Relaxed structures: Zr4CrN5

Films of Zr4CrN5 with (010) faces were cut to different thicknesses. Each has the bulk's composition, and bare surfaces. The in-plane lattice was held at the bulk's, and all atoms relaxed.

The (010) surface of Zr4CrN5 (Immm), 4.5 Å film, spin-polarized, relaxed in PBEsol:
20
Lattice="15.732 0 0 0 3.1691 0 0 0 15.255" pbc="T T F"
N 7.866 1.585 6.155
Zr 6.306 0 6.373
Zr 9.426 0 6.373
N 4.629 1.585 6.454
N 11.103 1.585 6.454
Zr 2.998 0 6.637
Zr 12.734 0 6.637
N 1.413 1.585 6.729
N 14.32 1.585 6.729
Cr 0 0 6.967
Cr 7.866 1.585 8.288
N 6.453 0 8.526
N 9.279 0 8.526
Zr 4.868 1.585 8.618
Zr 10.864 1.585 8.618
N 3.237 0 8.801
N 12.495 0 8.801
Zr 1.56 1.585 8.882
Zr 14.172 1.585 8.882
N 0 0 9.1

The (010) surface of Zr4CrN5 (Immm), 6.8 Å film, spin-polarized, relaxed in PBEsol:
30
Lattice="15.732 0 0 0 3.1691 0 0 0 17.51" pbc="T T F"
N 4.688 1.585 6.412
N 11.044 1.585 6.412
N 1.464 1.585 6.467
N 7.866 1.585 6.492
N 14.268 1.585 6.467
Cr 0 0 6.604
Zr 3.058 0 6.588
Zr 6.305 0 6.649
Zr 9.427 0 6.649
Zr 12.674 0 6.588
N 0 0 8.755
N 3.103 0 8.755
N 6.401 0 8.755
N 9.331 0 8.755
N 12.629 0 8.755
Zr 1.505 1.585 8.755
Zr 4.683 1.585 8.755
Cr 7.866 1.585 8.755
Zr 11.049 1.585 8.755
Zr 14.227 1.585 8.755
Cr 0 0 10.906
Zr 3.058 0 10.922
Zr 6.305 0 10.861
Zr 9.427 0 10.861
Zr 12.674 0 10.922
N 1.464 1.585 11.043
N 7.866 1.585 11.018
N 14.268 1.585 11.043
N 4.688 1.585 11.098
N 11.044 1.585 11.098

The (010) surface of Zr4CrN5 (Immm), 9.0 Å film, spin-polarized, relaxed in PBEsol:
40
Lattice="15.732 0 0 0 3.1691 0 0 0 19.765" pbc="T T F"
N 4.659 1.585 6.443
N 7.866 1.585 6.377
N 11.073 1.585 6.443
Zr 3.028 0 6.599
Zr 6.307 0 6.568
Zr 9.425 0 6.568
Zr 12.704 0 6.599
N 1.457 1.585 6.576
N 14.275 1.585 6.576
Cr 0 0 6.701
N 6.409 0 8.642
N 9.323 0 8.642
Cr 7.866 1.585 8.638
N 3.112 0 8.698
N 12.62 0 8.698
Zr 4.711 1.585 8.785
Zr 11.021 1.585 8.785
N 0 0 8.944
Zr 1.502 1.585 8.863
Zr 14.23 1.585 8.863
N 7.866 1.585 10.821
Zr 6.364 0 10.902
Zr 9.368 0 10.902
Zr 3.155 0 10.98
Zr 12.577 0 10.98
Cr 0 0 11.127
N 1.457 1.585 11.123
N 4.754 1.585 11.067
N 10.978 1.585 11.067
N 14.275 1.585 11.123
Cr 7.866 1.585 13.064
N 6.409 0 13.189
N 9.323 0 13.189
Zr 1.559 1.585 13.197
Zr 4.838 1.585 13.166
Zr 10.894 1.585 13.166
Zr 14.173 1.585 13.197
N 3.207 0 13.322
N 12.525 0 13.322
N 0 0 13.388
